Relaxed structures: TiIrCuIn

Biaxial strain was applied to TiIrCuIn in the (111) plane. Positive strain is tensile. The atoms and the rest of the lattice relaxed, so that the only stress is the imposed one.

TiIrCuIn (F-43m), relaxed in LDA (GPAW):
{"group": "F-43m", "cell": {"a": 6.188}, "sites": [["Cu", "4c", 0.25, 0.25, 0.25], ["In", "4b", 0, 0, 0.5], ["Ir", "4d", 0.25, 0.25, 0.75], ["Ti", "4a", 0, 0, 0]]}

TiIrCuIn (F-43m), relaxed in optB88-vdW (SIESTA):
{"group": "F-43m", "cell": {"a": 6.345}, "sites": [["Cu", "4c", 0.25, 0.25, 0.25], ["In", "4b", 0, 0, 0.5], ["Ir", "4d", 0.25, 0.25, 0.75], ["Ti", "4a", 0, 0, 0]]}

TiIrCuIn (F-43m), -1.6% biaxial strain in the (111) plane, relaxed in r2SCAN (VASP):
{"group": "R3m", "cell": {"a": 4.376, "c": 11.108}, "sites": [["Cu", "3a", 0, 0, 0.2531], ["In", "3a", 0, 0, 0.5009], ["Ir", "3a", 0, 0, 0.7448], ["Ti", "3a", 0, 0, 0.0012]]}

TiIrCuIn (F-43m), -1.6% biaxial strain in the (111) plane, relaxed in PBEsol (VASP):
{"group": "R3m", "cell": {"a": 4.349, "c": 11.039}, "sites": [["Cu", "3a", 0, 0, 0.747], ["In", "3a", 0, 0, 0.4991], ["Ir", "3a", 0, 0, 0.2551], ["Ti", "3a", 0, 0, 0.9988]]}

TiIrCuIn (F-43m), -0.8% biaxial strain in the (111) plane, relaxed in r2SCAN (VASP):
{"group": "R3m", "cell": {"a": 4.411, "c": 10.987}, "sites": [["Cu", "3a", 0, 0, 0.7489], ["In", "3a", 0, 0, 0.4995], ["Ir", "3a", 0, 0, 0.2521], ["Ti", "3a", 0, 0, 0.9995]]}

TiIrCuIn (F-43m), -0.8% biaxial strain in the (111) plane, relaxed in PBEsol (VASP):
{"group": "R3m", "cell": {"a": 4.384, "c": 10.922}, "sites": [["Cu", "3a", 0, 0, 0.2512], ["In", "3a", 0, 0, 0.5005], ["Ir", "3a", 0, 0, 0.7478], ["Ti", "3a", 0, 0, 0.0006]]}

TiIrCuIn (F-43m), +0.8% biaxial strain in the (111) plane, relaxed in r2SCAN (VASP):
{"group": "R3m", "cell": {"a": 4.482, "c": 10.812}, "sites": [["Cu", "3a", 0, 0, 0.7508], ["In", "3a", 0, 0, 0.5005], ["Ir", "3a", 0, 0, 0.2483], ["Ti", "3a", 0, 0, 0.0004]]}

TiIrCuIn (F-43m), +0.8% biaxial strain in the (111) plane, relaxed in PBEsol (VASP):
{"group": "R3m", "cell": {"a": 4.455, "c": 10.745}, "sites": [["Cu", "3a", 0, 0, 0.2491], ["In", "3a", 0, 0, 0.4995], ["Ir", "3a", 0, 0, 0.7518], ["Ti", "3a", 0, 0, 0.9996]]}

TiIrCuIn (F-43m), +1.6% biaxial strain in the (111) plane, relaxed in r2SCAN (VASP):
{"group": "R3m", "cell": {"a": 4.518, "c": 10.743}, "sites": [["Cu", "3a", 0, 0, 0.7515], ["In", "3a", 0, 0, 0.501], ["Ir", "3a", 0, 0, 0.2468], ["Ti", "3a", 0, 0, 0.0007]]}

TiIrCuIn (F-43m), +1.6% biaxial strain in the (111) plane, relaxed in PBEsol (VASP):
{"group": "R3m", "cell": {"a": 4.491, "c": 10.675}, "sites": [["Cu", "3a", 0, 0, 0.7515], ["In", "3a", 0, 0, 0.501], ["Ir", "3a", 0, 0, 0.2468], ["Ti", "3a", 0, 0, 0.0007]]}

TiIrCuIn (F-43m), +1.6% biaxial strain in the (111) plane, relaxed in LDA (GPAW):
{"group": "R3m", "cell": {"a": 4.445, "c": 10.565}, "sites": [["Cu", "3a", 0, 0, 0.2487], ["In", "3a", 0, 0, 0.4989], ["Ir", "3a", 0, 0, 0.753], ["Ti", "3a", 0, 0, 0.9994]]}

TiIrCuIn (F-43m), +1.6% biaxial strain in the (111) plane, relaxed in optB88-vdW (SIESTA):
{"group": "R3m", "cell": {"a": 4.558, "c": 10.829}, "sites": [["Cu", "3a", 0, 0, 0.7516], ["In", "3a", 0, 0, 0.501], ["Ir", "3a", 0, 0, 0.2464], ["Ti", "3a", 0, 0, 0.0009]]}

TiIrCuIn (F-43m), +1.6% biaxial strain in the (111) plane, other dimensions held, relaxed in r2SCAN (VASP):
{"group": "R3m", "cell": {"a": 4.518, "c": 10.892}, "sites": [["Cu", "3a", 0, 0, 0.751], ["In", "3a", 0, 0, 0.5005], ["Ir", "3a", 0, 0, 0.248], ["Ti", "3a", 0, 0, 0.0005]]}

TiIrCuIn (F-43m), +1.6% biaxial strain in the (111) plane, other dimensions held, relaxed in PBEsol (VASP):
{"group": "R3m", "cell": {"a": 4.491, "c": 10.826}, "sites": [["Cu", "3a", 0, 0, 0.7511], ["In", "3a", 0, 0, 0.5005], ["Ir", "3a", 0, 0, 0.2479], ["Ti", "3a", 0, 0, 0.0006]]}
